Relaxed structures: SnGeSeTe

Films of SnGeSeTe with (11-20) faces were cut to different thicknesses. Each has the bulk's composition, and bare surfaces. The in-plane lattice was held at the bulk's, and all atoms relaxed.

The (11-20) surface of SnGeSeTe (R3m), 4.2 Å film, relaxed in PBEsol (GPAW):
8
Lattice="7.3559 -0.0012 0 -2.3684 6.8323 0 0 0 15.0869" pbc="T T F"
Te 3.921 5.057 6.481
Sn 1.235 6.831 6.646
Se 1.254 1.634 6.691
Ge -1.093 3.414 6.818
Ge -2.277 6.83 8.269
Sn 2.419 3.415 8.441
Se 0.07 5.05 8.396
Te 5.105 1.641 8.605

The (11-20) surface of SnGeSeTe (R3m), 6.3 Å film, relaxed in PBEsol (GPAW):
12
Lattice="7.3559 -0.0012 0 -2.3684 6.8323 0 0 0 17.1738" pbc="T T F"
Sn 3.396 0.001 6.528
Te 4.064 5.063 6.49
Se 1.357 1.546 6.689
Ge -1.233 3.575 6.761
Te 5.075 1.576 8.587
Sn 2.529 3.328 8.587
Se 0.091 5.05 8.587
Ge -2.173 6.817 8.587
Ge -1.233 3.575 10.413
Se 1.357 1.546 10.485
Sn 3.396 0.001 10.646
Te 4.064 5.063 10.684

The (11-20) surface of SnGeSeTe (R3m), 8.3 Å film, relaxed in PBEsol (GPAW):
16
Lattice="7.3559 -0.0012 0 -2.3684 6.8323 0 0 0 19.2608" pbc="T T F"
Te 3.979 5.084 6.407
Se 1.266 1.572 6.584
Sn 1.133 6.791 6.629
Ge -1.106 3.522 6.795
Sn 2.435 3.383 8.333
Ge -2.272 6.827 8.264
Te 5.122 1.651 8.518
Se 0.079 5.041 8.523
Se 1.263 1.625 10.737
Te 3.938 5.067 10.743
Sn 1.251 6.799 10.928
Ge -1.088 3.411 10.996
Ge 0.078 0.106 12.466
Sn 2.317 3.375 12.632
Se 0.081 4.988 12.677
Te 5.163 1.668 12.854
